Relaxed structures: In4GaAsSb4

In In4GaAsSb4, every Ga atom was replaced by B or Al. Each began in the structure of In4GaAsSb4, and the atoms and the lattice relaxed within its symmetry.

In4BAsSb4 (R-3m), unstable to distortion according to a learned potential, relaxed in PBEsol (VASP):
{"group": "R-3m", "cell": {"a": 3.906, "c": 54.488}, "sites": [["As", "3a", 0, 0, 0], ["B", "3b", 0, 0, 0.5], ["In", "6c", 0, 0, 0.1036], ["In", "6c", 0, 0, 0.3035], ["Sb", "6c", 0, 0, 0.1898], ["Sb", "6c", 0, 0, 0.4006]]}

In4BAsSb4 (R-3m), unstable to distortion according to a learned potential, relaxed in LDA (CP2K):
{"group": "R-3m", "cell": {"a": 3.924, "c": 53.104}, "sites": [["As", "3a", 0, 0, 0], ["B", "3b", 0, 0, 0.5], ["In", "6c", 0, 0, 0.1031], ["In", "6c", 0, 0, 0.3032], ["Sb", "6c", 0, 0, 0.1903], ["Sb", "6c", 0, 0, 0.4007]]}

In4AlAsSb4 (R-3m), unstable to distortion according to a learned potential, relaxed in PBEsol (VASP):
{"group": "R-3m", "cell": {"a": 4.115, "c": 52.449}, "sites": [["Al", "3b", 0, 0, 0.5], ["As", "3a", 0, 0, 0], ["In", "6c", 0, 0, 0.1003], ["In", "6c", 0, 0, 0.3036], ["Sb", "6c", 0, 0, 0.1964], ["Sb", "6c", 0, 0, 0.399]]}

In4AlAsSb4 (R-3m), unstable to distortion according to a learned potential, relaxed in LDA (CP2K):
{"group": "R-3m", "cell": {"a": 4.107, "c": 51.623}, "sites": [["Al", "3b", 0, 0, 0.5], ["As", "3a", 0, 0, 0], ["In", "6c", 0, 0, 0.1003], ["In", "6c", 0, 0, 0.3035], ["Sb", "6c", 0, 0, 0.1964], ["Sb", "6c", 0, 0, 0.3992]]}
